CaCd2ZnSe4 (R3m)

This crystal was modelled from MgCd2ZnSe4 (R3m; itself made from ZnSe by substitution) by replacing Mg by Ca.

Method
We optimised the atoms and lattice with plane-wave r2SCAN in our DFT code, keeping the symmetry. We then ran the hybrid HSE06 (our DFT code) on the result. For comparison we relaxed it with PBEsol (our DFT code).

Computing times, on virtual CPUs of a shared AMD EPYC server
Method | k-points | One run
r2SCAN (our DFT code) | 7×7×7 | 2 min on 1 CPU
PBEsol (our DFT code) | 7×7×7 | 80 s on 1 CPU
r2SCAN+D3(BJ) (our DFT code) | 7×7×7 | 66 s on 1 CPU
rMGGAC (VASP) | 7×7×7 | not given
HSE06 (our DFT code) | 4×4×4 | 75 s on 2 CPUs
DD-r2SCANH (VASP) | 4×4×4 | not given
One run is the wall time to compute the 8-atom cell from scratch, at fixed geometry with those k-points, plus any analysis of its bands, orbitals and charges, which differs between methods. One run of DD-r2SCANH (VASP) leaves out the run for its permittivity.

Structure
The crystal is trigonal (R3m). Its primitive cell in extended XYZ format, in Å:
8
Lattice="2.1518 3.727 0 -2.1518 3.727 0 0 -2.4846 14.3247" pbc="T T T"
Ca 0 0 10.876
Zn 0 0 0.141
Se 0 0 13.753
Se 0 2.485 9.694
Se 0 4.969 6.133
Se 0 0 2.583
Cd 0 2.485 7.052
Cd 0 4.969 3.485

Ca has 4 Se at 2.75 to 2.88 Å; Zn has 4 Se at 2.44 to 2.58 Å; Cd has 4 Se at 2.64 to 2.65 Å.

Properties
Band gap (eV): r2SCAN gives 1.32, HSE06 gives 1.78, PBEsol gives 0.77
Formation energy (eV/atom): r2SCAN gives −1.045, PBEsol gives −0.835
Volume per atom (Å³): r2SCAN gives 28.72, PBEsol gives 28.02
Harmonic-mean electron mass (m_e): r2SCAN gives 0.137, PBEsol gives 0.097
Harmonic-mean hole mass (m_e): r2SCAN gives 0.53, PBEsol gives 0.45
Mean electronic permittivity: r2SCAN gives 5.72

In r2SCAN the gap is nearly direct; the valence edge is mainly Se p; the conduction edge is mainly Zn s, Cd s and Se s. The hybrid DD-r2SCANH in the program VASP disagrees on the band gap, giving 2.29 eV.

Stability
At 0 K, r2SCAN finds a vibration that is very soft or unstable.